Relaxed structures: HfTaNbZrO8

A uniaxial stress strained HfTaNbZrO8 along [100]. Positive strain is tensile. Indices refer to the conventional cell of the ordered crystal (Cmm2). The atoms and the rest of the lattice relaxed, so that the only stress is the imposed one.

HfTaNbZrO8 (Cmm2), relaxed in r2SCAN (VASP):
{"group": "Cmm2", "cell": {"a": 6.856, "b": 6.872, "c": 6.26}, "sites": [["Hf", "2b", 0, 0.5, 0.4978], ["Nb", "2a", 0, 0, 0.2481], ["O", "4d", 0.1919, 0.5, 0.7568], ["O", "4d", 0.1961, 0.5, 0.2394], ["O", "4e", 0, 0.2012, 0.4944], ["O", "4e", 0, 0.2073, 0.0109], ["Ta", "2b", 0, 0.5, 0.0006], ["Zr", "2a", 0, 0, 0.7503]]}

HfTaNbZrO8 (Cmm2), +1% uniaxial strain along [100], relaxed in r2SCAN (VASP):
{"group": "Cmm2", "cell": {"a": 6.879, "b": 6.925, "c": 6.233}, "sites": [["Hf", "2b", 0, 0.5, 0.5022], ["Nb", "2a", 0, 0, 0.7517], ["O", "4d", 0.2014, 0, 0.5056], ["O", "4d", 0.2078, 0, 0.9888], ["O", "4e", 0, 0.3036, 0.7609], ["O", "4e", 0, 0.3078, 0.2432], ["Ta", "2b", 0, 0.5, 0.9996], ["Zr", "2a", 0, 0, 0.2495]]}

HfTaNbZrO8 (Cmm2), +1% uniaxial strain along [100], relaxed in PBE (VASP):
{"group": "Cmm2", "cell": {"a": 6.926, "b": 6.98, "c": 6.255}, "sites": [["Hf", "2b", 0, 0.5, 0.5013], ["Nb", "2a", 0, 0, 0.7515], ["O", "4d", 0.2005, 0, 0.5065], ["O", "4d", 0.2068, 0, 0.9887], ["O", "4e", 0, 0.3028, 0.7612], ["O", "4e", 0, 0.3071, 0.2429], ["Ta", "2b", 0, 0.5, 0.9988], ["Zr", "2a", 0, 0, 0.2497]]}

HfTaNbZrO8 (Cmm2), +2% uniaxial strain along [100], relaxed in r2SCAN (VASP):
{"group": "Cmm2", "cell": {"a": 6.886, "b": 6.994, "c": 6.208}, "sites": [["Hf", "2b", 0, 0.5, 0.5022], ["Nb", "2a", 0, 0, 0.7516], ["O", "4d", 0.2017, 0, 0.5057], ["O", "4d", 0.2083, 0, 0.9887], ["O", "4e", 0, 0.3035, 0.7611], ["O", "4e", 0, 0.3077, 0.2431], ["Ta", "2b", 0, 0.5, 0.9998], ["Zr", "2a", 0, 0, 0.2493]]}

HfTaNbZrO8 (Cmm2), +2% uniaxial strain along [100], relaxed in PBE (VASP):
{"group": "Cmm2", "cell": {"a": 6.932, "b": 7.049, "c": 6.231}, "sites": [["Hf", "2b", 0, 0.5, 0.5012], ["Nb", "2a", 0, 0, 0.7515], ["O", "4d", 0.2006, 0, 0.5066], ["O", "4d", 0.207, 0, 0.9886], ["O", "4e", 0, 0.3027, 0.7614], ["O", "4e", 0, 0.3071, 0.2428], ["Ta", "2b", 0, 0.5, 0.9988], ["Zr", "2a", 0, 0, 0.2496]]}

HfTaNbZrO8 (Cmm2), +3% uniaxial strain along [100], relaxed in r2SCAN (VASP):
{"group": "Cmm2", "cell": {"a": 6.892, "b": 7.062, "c": 6.186}, "sites": [["Hf", "2b", 0, 0.5, 0.5021], ["Nb", "2a", 0, 0, 0.7516], ["O", "4d", 0.2019, 0, 0.5058], ["O", "4d", 0.2086, 0, 0.9886], ["O", "4e", 0, 0.3035, 0.7612], ["O", "4e", 0, 0.3077, 0.243], ["Ta", "2b", 0, 0.5, 0.9999], ["Zr", "2a", 0, 0, 0.2492]]}

HfTaNbZrO8 (Cmm2), +3% uniaxial strain along [100], relaxed in PBE (VASP):
{"group": "Cmm2", "cell": {"a": 6.937, "b": 7.118, "c": 6.209}, "sites": [["Hf", "2b", 0, 0.5, 0.5011], ["Nb", "2a", 0, 0, 0.7515], ["O", "4d", 0.2006, 0, 0.5067], ["O", "4d", 0.2072, 0, 0.9886], ["O", "4e", 0, 0.3028, 0.7615], ["O", "4e", 0, 0.3072, 0.2427], ["Ta", "2b", 0, 0.5, 0.9988], ["Zr", "2a", 0, 0, 0.2495]]}

HfTaNbZrO8 (Cmm2), +3% uniaxial strain along [100], other dimensions held, relaxed in r2SCAN (VASP):
{"group": "Cmm2", "cell": {"a": 6.872, "b": 7.062, "c": 6.259}, "sites": [["Hf", "2b", 0, 0.5, 0.501], ["Nb", "2a", 0, 0, 0.7522], ["O", "4d", 0.2001, 0, 0.5057], ["O", "4d", 0.2063, 0, 0.9901], ["O", "4e", 0, 0.3057, 0.7611], ["O", "4e", 0, 0.3092, 0.2427], ["Ta", "2b", 0, 0.5, 0.9982], ["Zr", "2a", 0, 0, 0.2495]]}

HfTaNbZrO8 (Cmm2), +3% uniaxial strain along [100], other dimensions held, relaxed in PBE (VASP):
{"group": "Cmm2", "cell": {"a": 6.92, "b": 7.118, "c": 6.279}, "sites": [["Hf", "2b", 0, 0.5, 0.5004], ["Nb", "2a", 0, 0, 0.7521], ["O", "4d", 0.1992, 0, 0.5064], ["O", "4d", 0.2054, 0, 0.9896], ["O", "4e", 0, 0.3047, 0.7615], ["O", "4e", 0, 0.3085, 0.2426], ["Ta", "2b", 0, 0.5, 0.9977], ["Zr", "2a", 0, 0, 0.2497]]}
